Relaxed structures: Pt3Sn

In strained Pt3Sn, one Sn atom in 8 was replaced by Al, As or Bi. All runs used one cell of 32 atoms, in which the atoms and the lattice normal to the strained plane relaxed.

Pt3Sn (Cmmm), under -1.5% of biaxial strain in the (110) plane, relaxed in PBEsol:
{"group": "Cmmm", "cell": {"a": 5.581, "b": 5.771, "c": 3.946}, "sites": [["Pt", "2b", 0, 0.5, 0], ["Pt", "4f", 0.25, 0.25, 0.5], ["Sn", "2a", 0, 0, 0]]}

Pt3Sn (Cmmm), under -1.5% of biaxial strain in the (110) plane, relaxed in r2SCAN:
{"group": "Cmmm", "cell": {"a": 5.581, "b": 5.84, "c": 3.946}, "sites": [["Pt", "2b", 0, 0.5, 0], ["Pt", "4f", 0.25, 0.25, 0.5], ["Sn", "2a", 0, 0, 0]]}

Al substituting for Sn in Pt3Sn (Cmmm), under -1.5% of biaxial strain in the (110) plane, 1 in 8, relaxed in PBEsol:
{"group": "Fmmm", "cell": {"a": 11.162, "b": 11.439, "c": 15.785}, "sites": [["Al", "4a", 0, 0, 0], ["Pt", "8c", 0, 0.25, 0.25], ["Pt", "8d", 0.25, 0, 0.25], ["Pt", "8g", 0.2467, 0, 0], ["Pt", "8h", 0, 0.2467, 0], ["Pt", "32p", 0.1228, 0.1223, 0.1226], ["Pt", "32p", 0.1257, 0.1258, 0.3753], ["Sn", "4b", 0, 0, 0.5], ["Sn", "8e", 0.25, 0.25, 0], ["Sn", "8f", 0.25, 0.25, 0.25], ["Sn", "8i", 0, 0, 0.2501]]}

As substituting for Sn in Pt3Sn (Cmmm), under -1.5% of biaxial strain in the (110) plane, 1 in 8, relaxed in PBEsol:
{"group": "Fmmm", "cell": {"a": 11.162, "b": 11.523, "c": 15.785}, "sites": [["As", "4a", 0, 0, 0], ["Pt", "8c", 0, 0.25, 0.25], ["Pt", "8d", 0.25, 0, 0.25], ["Pt", "8g", 0.2468, 0, 0.5], ["Pt", "8h", 0, 0.2454, 0.5], ["Pt", "32p", 0.1236, 0.1235, 0.1224], ["Pt", "32p", 0.126, 0.1259, 0.3738], ["Sn", "4b", 0, 0, 0.5], ["Sn", "8e", 0.25, 0.25, 0], ["Sn", "8f", 0.25, 0.25, 0.25], ["Sn", "8i", 0, 0, 0.2493]]}

Bi substituting for Sn in Pt3Sn (Cmmm), under -1.5% of biaxial strain in the (110) plane, 1 in 8, relaxed in PBEsol:
{"group": "Fmmm", "cell": {"a": 11.162, "b": 11.653, "c": 15.785}, "sites": [["Bi", "4a", 0, 0, 0], ["Pt", "8c", 0, 0.25, 0.25], ["Pt", "8d", 0.25, 0, 0.25], ["Pt", "8g", 0.2477, 0, 0.5], ["Pt", "8h", 0, 0.2472, 0.5], ["Pt", "32p", 0.1244, 0.124, 0.3749], ["Pt", "32p", 0.1269, 0.1279, 0.127], ["Sn", "4b", 0, 0, 0.5], ["Sn", "8e", 0.25, 0.25, 0], ["Sn", "8f", 0.25, 0.25, 0.25], ["Sn", "8i", 0, 0, 0.2493]]}

Bi substituting for Sn in Pt3Sn (Cmmm), under -1.5% of biaxial strain in the (110) plane, 1 in 8, relaxed in r2SCAN:
{"group": "Fmmm", "cell": {"a": 11.162, "b": 11.807, "c": 15.785}, "sites": [["Bi", "4a", 0, 0, 0], ["Pt", "8c", 0, 0.25, 0.25], ["Pt", "8d", 0.25, 0, 0.25], ["Pt", "8g", 0.2482, 0, 0.5], ["Pt", "8h", 0, 0.2473, 0.5], ["Pt", "32p", 0.1244, 0.1238, 0.375], ["Pt", "32p", 0.127, 0.1284, 0.1273], ["Sn", "4b", 0, 0, 0.5], ["Sn", "8e", 0.25, 0.25, 0], ["Sn", "8f", 0.25, 0.25, 0.25], ["Sn", "8i", 0, 0, 0.2493]]}
